Relaxed structures: BiSbSeTe2

Biaxial strain was applied to BiSbSeTe2 in the (0001) plane. Positive strain is tensile. The atoms and the rest of the lattice relaxed, so that the only stress is the imposed one.

BiSbSeTe2 (R3m), -0.75% biaxial strain in the (0001) plane, relaxed in PBE+D3(BJ) (VASP):
{"group": "R3m", "cell": {"a": 4.21, "c": 29.765}, "sites": [["Bi", "3a", 0, 0, 0.894], ["Sb", "3a", 0, 0, 0.1055], ["Se", "3a", 0, 0, 0.498], ["Te", "3a", 0, 0, 0.2886], ["Te", "3a", 0, 0, 0.7139]]}

BiSbSeTe2 (R3m), +0.75% biaxial strain in the (0001) plane, relaxed in PBE+D3(BJ) (VASP):
{"group": "R3m", "cell": {"a": 4.274, "c": 29.275}, "sites": [["Bi", "3a", 0, 0, 0.1059], ["Sb", "3a", 0, 0, 0.8946], ["Se", "3a", 0, 0, 0.5019], ["Te", "3a", 0, 0, 0.2862], ["Te", "3a", 0, 0, 0.7113]]}

BiSbSeTe2 (R3m), +1.5% biaxial strain in the (0001) plane, relaxed in PBE+D3(BJ) (VASP):
{"group": "R3m", "cell": {"a": 4.306, "c": 29.028}, "sites": [["Bi", "3a", 0, 0, 0.8941], ["Sb", "3a", 0, 0, 0.1054], ["Se", "3a", 0, 0, 0.4981], ["Te", "3a", 0, 0, 0.2887], ["Te", "3a", 0, 0, 0.7137]]}

BiSbSeTe2 (R3m), +1.5% biaxial strain in the (0001) plane, other dimensions held, relaxed in PBE+D3(BJ) (VASP):
{"group": "R3m", "cell": {"a": 4.306, "c": 29.543}, "sites": [["Bi", "3a", 0, 0, 0.8936], ["Sb", "3a", 0, 0, 0.1059], ["Se", "3a", 0, 0, 0.4981], ["Te", "3a", 0, 0, 0.2874], ["Te", "3a", 0, 0, 0.715]]}
